Relaxed structures: RuCoIr6

Hydrostatic pressure was applied to RuCoIr6. The atoms and the lattice relaxed at each pressure.

RuCoIr6 (P4/mmm), relaxed in r2SCAN (VASP):
{"group": "P4/mmm", "cell": {"a": 3.802, "c": 7.605}, "sites": [["Co", "1a", 0, 0, 0], ["Ir", "1c", 0.5, 0.5, 0], ["Ir", "1d", 0.5, 0.5, 0.5], ["Ir", "4i", 0, 0.5, 0.2479], ["Ru", "1b", 0, 0, 0.5]]}

RuCoIr6 (P4/mmm), at 2.5 GPa, relaxed in r2SCAN (VASP):
{"group": "P4/mmm", "cell": {"a": 3.793, "c": 7.588}, "sites": [["Co", "1a", 0, 0, 0], ["Ir", "1c", 0.5, 0.5, 0], ["Ir", "1d", 0.5, 0.5, 0.5], ["Ir", "4i", 0, 0.5, 0.2479], ["Ru", "1b", 0, 0, 0.5]]}

RuCoIr6 (P4/mmm), at 2.5 GPa, relaxed in PBEsol (VASP):
{"group": "P4/mmm", "cell": {"a": 3.774, "c": 7.549}, "sites": [["Co", "1a", 0, 0, 0], ["Ir", "1c", 0.5, 0.5, 0], ["Ir", "1d", 0.5, 0.5, 0.5], ["Ir", "4i", 0, 0.5, 0.2479], ["Ru", "1b", 0, 0, 0.5]]}

RuCoIr6 (P4/mmm), at 5 GPa, relaxed in r2SCAN (VASP):
{"group": "P4/mmm", "cell": {"a": 3.785, "c": 7.571}, "sites": [["Co", "1a", 0, 0, 0], ["Ir", "1c", 0.5, 0.5, 0], ["Ir", "1d", 0.5, 0.5, 0.5], ["Ir", "4i", 0, 0.5, 0.2478], ["Ru", "1b", 0, 0, 0.5]]}

RuCoIr6 (P4/mmm), at 5 GPa, relaxed in PBEsol (VASP):
{"group": "P4/mmm", "cell": {"a": 3.766, "c": 7.532}, "sites": [["Co", "1a", 0, 0, 0], ["Ir", "1c", 0.5, 0.5, 0], ["Ir", "1d", 0.5, 0.5, 0.5], ["Ir", "4i", 0, 0.5, 0.2478], ["Ru", "1b", 0, 0, 0.5]]}

RuCoIr6 (P4/mmm), at 10 GPa, relaxed in r2SCAN (VASP):
{"group": "P4/mmm", "cell": {"a": 3.769, "c": 7.539}, "sites": [["Co", "1a", 0, 0, 0], ["Ir", "1c", 0.5, 0.5, 0], ["Ir", "1d", 0.5, 0.5, 0.5], ["Ir", "4i", 0, 0.5, 0.2476], ["Ru", "1b", 0, 0, 0.5]]}

RuCoIr6 (P4/mmm), at 10 GPa, relaxed in PBEsol (VASP):
{"group": "P4/mmm", "cell": {"a": 3.751, "c": 7.502}, "sites": [["Co", "1a", 0, 0, 0], ["Ir", "1c", 0.5, 0.5, 0], ["Ir", "1d", 0.5, 0.5, 0.5], ["Ir", "4i", 0, 0.5, 0.2477], ["Ru", "1b", 0, 0, 0.5]]}
